Relaxed structures: BaZnCr2O8

One point defect at a time was put into BaZnCr2O8: Zn vacancy; Ba-on-Zn antisite; Ba vacancy. The perfect cell has 48 atoms. Its lattice was held, and the atoms relaxed.

BaZnCr2O8 (R-3), relaxed in r2SCAN:
{"group": "R-3", "cell": {"a": 5.034, "c": 21.849}, "sites": [["Ba", "3a", 0, 0, 0], ["Cr", "6c", 0, 0, 0.2438], ["O", "6c", 0, 0, 0.3189], ["O", "18f", 0.0136, 0.3189, 0.2222], ["Zn", "3b", 0, 0, 0.5]]}

A neutral Zn vacancy in BaZnCr2O8 (R-3), 48-atom cell, spin-polarized, relaxed in r2SCAN:
{"group": "R-3", "cell": {"a": 10.069, "c": 21.849}, "sites": [["Ba", "3a", 0, 0, 0], ["Ba", "9e", 0, 0.5, 0], ["Cr", "6c", 0, 0, 0.2452], ["Cr", "18f", 0.0032, 0.4986, 0.7566], ["O", "6c", 0, 0, 0.3202], ["O", "18f", 0.0012, 0.174, 0.1115], ["O", "18f", 0.004, 0.655, 0.7818], ["O", "18f", 0.0053, 0.5059, 0.6814], ["O", "18f", 0.0086, 0.1602, 0.7764], ["O", "18f", 0.0095, 0.8244, 0.5584], ["Zn", "9d", 0, 0.5, 0.5]]}

A neutral Zn vacancy in BaZnCr2O8 (R-3), 48-atom cell, spin-polarized, relaxed in PBEsol:
{"group": "R-3", "cell": {"a": 10.006, "c": 21.701}, "sites": [["Ba", "3a", 0, 0, 0], ["Ba", "9e", 0, 0.5, 0], ["Cr", "6c", 0, 0, 0.2456], ["Cr", "18f", 0.0033, 0.4985, 0.7559], ["O", "6c", 0, 0, 0.3213], ["O", "18f", 0.0006, 0.1722, 0.111], ["O", "18f", 0.0021, 0.6549, 0.7817], ["O", "18f", 0.0056, 0.5067, 0.6801], ["O", "18f", 0.007, 0.8225, 0.5592], ["O", "18f", 0.0074, 0.1608, 0.7762], ["Zn", "9d", 0, 0.5, 0.5]]}

A neutral Zn vacancy in BaZnCr2O8 (R-3), 48-atom cell, spin-polarized, relaxed in r2SCAN+rVV10:
{"group": "R-3", "cell": {"a": 10.011, "c": 21.559}, "sites": [["Ba", "3a", 0, 0, 0], ["Ba", "9e", 0, 0.5, 0], ["Cr", "6c", 0, 0, 0.2455], ["Cr", "18f", 0.0022, 0.4983, 0.7564], ["O", "6c", 0, 0, 0.3214], ["O", "18f", 0.0017, 0.1733, 0.1115], ["O", "18f", 0.0027, 0.6562, 0.781], ["O", "18f", 0.0037, 0.5037, 0.6802], ["O", "18f", 0.0063, 0.1601, 0.7763], ["O", "18f", 0.0088, 0.8253, 0.5576], ["Zn", "9d", 0, 0.5, 0.5]]}

A neutral Ba-on-Zn antisite in BaZnCr2O8 (R-3), 48-atom cell, relaxed in r2SCAN:
{"group": "R-3", "cell": {"a": 10.069, "c": 21.849}, "sites": [["Ba", "3a", 0, 0, 0], ["Ba", "3b", 0, 0, 0.5], ["Ba", "9e", 0, 0.5, 0], ["Cr", "6c", 0, 0, 0.2446], ["Cr", "18f", 0.0149, 0.504, 0.7519], ["O", "6c", 0, 0, 0.3199], ["O", "18f", 0.0009, 0.8354, 0.8924], ["O", "18f", 0.0017, 0.8015, 0.5698], ["O", "18f", 0.0046, 0.3584, 0.216], ["O", "18f", 0.0183, 0.164, 0.777], ["O", "18f", 0.0184, 0.5272, 0.6779], ["Zn", "9d", 0, 0.5, 0.5]]}

A neutral Ba-on-Zn antisite in BaZnCr2O8 (R-3), 48-atom cell, relaxed in PBEsol:
{"group": "R-3", "cell": {"a": 10.006, "c": 21.701}, "sites": [["Ba", "3a", 0, 0, 0], ["Ba", "3b", 0, 0, 0.5], ["Ba", "9e", 0, 0.5, 0], ["Cr", "6c", 0, 0, 0.245], ["Cr", "18f", 0.0145, 0.5043, 0.7515], ["O", "6c", 0, 0, 0.321], ["O", "18f", 0.0003, 0.8014, 0.5699], ["O", "18f", 0.001, 0.8367, 0.8927], ["O", "18f", 0.0057, 0.3572, 0.2162], ["O", "18f", 0.0166, 0.1646, 0.7768], ["O", "18f", 0.0181, 0.5275, 0.6768], ["Zn", "9d", 0, 0.5, 0.5]]}

A neutral Ba-on-Zn antisite in BaZnCr2O8 (R-3), 48-atom cell, relaxed in r2SCAN+rVV10:
{"group": "R-3", "cell": {"a": 10.011, "c": 21.559}, "sites": [["Ba", "3a", 0, 0, 0], ["Ba", "3b", 0, 0, 0.5], ["Ba", "9e", 0, 0.5, 0], ["Cr", "6c", 0, 0, 0.2453], ["Cr", "18f", 0.0151, 0.5035, 0.7516], ["O", "6c", 0, 0, 0.3216], ["O", "18f", 0.0002, 0.7987, 0.5685], ["O", "18f", 0.0011, 0.8375, 0.8921], ["O", "18f", 0.0054, 0.357, 0.2175], ["O", "18f", 0.0157, 0.1638, 0.7766], ["O", "18f", 0.0165, 0.5215, 0.6763], ["Zn", "9d", 0, 0.5, 0.5]]}

A neutral Ba vacancy in BaZnCr2O8 (R-3), 48-atom cell, spin-polarized, relaxed in r2SCAN:
{"group": "R-3", "cell": {"a": 10.069, "c": 21.849}, "sites": [["Ba", "9e", 0, 0.5, 0], ["Cr", "6c", 0, 0, 0.2441], ["Cr", "18f", 0.0029, 0.5008, 0.7557], ["O", "6c", 0, 0, 0.3191], ["O", "18f", 0.0036, 0.1841, 0.1137], ["O", "18f", 0.0042, 0.1582, 0.7776], ["O", "18f", 0.0053, 0.6822, 0.1102], ["O", "18f", 0.0074, 0.5085, 0.3182], ["O", "18f", 0.016, 0.8408, 0.5539], ["Zn", "3b", 0, 0, 0.5], ["Zn", "9d", 0, 0.5, 0.5]]}

A neutral Ba vacancy in BaZnCr2O8 (R-3), 48-atom cell, spin-polarized, relaxed in PBEsol:
{"group": "R-3", "cell": {"a": 10.006, "c": 21.701}, "sites": [["Ba", "9e", 0, 0.5, 0], ["Cr", "6c", 0, 0, 0.2445], ["Cr", "18f", 0.0024, 0.5004, 0.7553], ["O", "6c", 0, 0, 0.3202], ["O", "18f", 0.0024, 0.1585, 0.7775], ["O", "18f", 0.0032, 0.1824, 0.1133], ["O", "18f", 0.0047, 0.68, 0.1099], ["O", "18f", 0.0087, 0.5095, 0.3194], ["O", "18f", 0.0138, 0.8394, 0.5541], ["Zn", "3b", 0, 0, 0.5], ["Zn", "9d", 0, 0.5, 0.5]]}

A neutral Ba vacancy in BaZnCr2O8 (R-3), 48-atom cell, spin-polarized, relaxed in r2SCAN+rVV10:
{"group": "R-3", "cell": {"a": 10.011, "c": 21.559}, "sites": [["Ba", "9e", 0, 0.5, 0], ["Cr", "6c", 0, 0, 0.2446], ["Cr", "18f", 0.0041, 0.5017, 0.755], ["O", "6c", 0, 0, 0.3205], ["O", "18f", 0.0024, 0.1583, 0.7773], ["O", "18f", 0.003, 0.1808, 0.1132], ["O", "18f", 0.0045, 0.6802, 0.11], ["O", "18f", 0.0058, 0.5069, 0.3198], ["O", "18f", 0.0151, 0.8391, 0.5544], ["Zn", "3b", 0, 0, 0.5], ["Zn", "9d", 0, 0.5, 0.5]]}
